Relaxed structures: Mg2BrCl3

The Cl and Br atoms of Mg2BrCl3 were arranged in different patterns on the sites that they share. All patterns used one cell of 12 atoms with 8 of these sites, and the atoms and the lattice relaxed.

Mg2BrCl3 (P-1), relaxed in PBE+D3(BJ) (VASP):
{"group": "P-1", "cell": {"a": 6.985, "b": 7.113, "c": 7.328, "alpha": 105.8, "beta": 104.28, "gamma": 117.38}, "sites": [["Br", "2i", 0.4662, 0.7087, 0.4135], ["Cl", "2i", 0.0503, 0.7771, 0.085], ["Cl", "2i", 0.0535, 0.7773, 0.5859], ["Cl", "2i", 0.451, 0.7225, 0.9164], ["Mg", "2i", 0.004, 0.5015, 0.7516], ["Mg", "2i", 0.4986, 0.001, 0.2456]]}

Mg2BrCl3 (Pm), relaxed in PBE+D3(BJ) (VASP):
{"group": "Pm", "cell": {"a": 5.989, "b": 3.669, "c": 6.343, "beta": 90.29}, "sites": [["Br", "1b", 0.7517, 0.5, 0.8318], ["Cl", "1a", 0.2359, 0, 0.666], ["Cl", "1a", 0.7841, 0, 0.3301], ["Cl", "1b", 0.2413, 0.5, 0.167], ["Mg", "1a", 0.0146, 0, 0.0017], ["Mg", "1b", 0.01, 0.5, 0.4957]]}
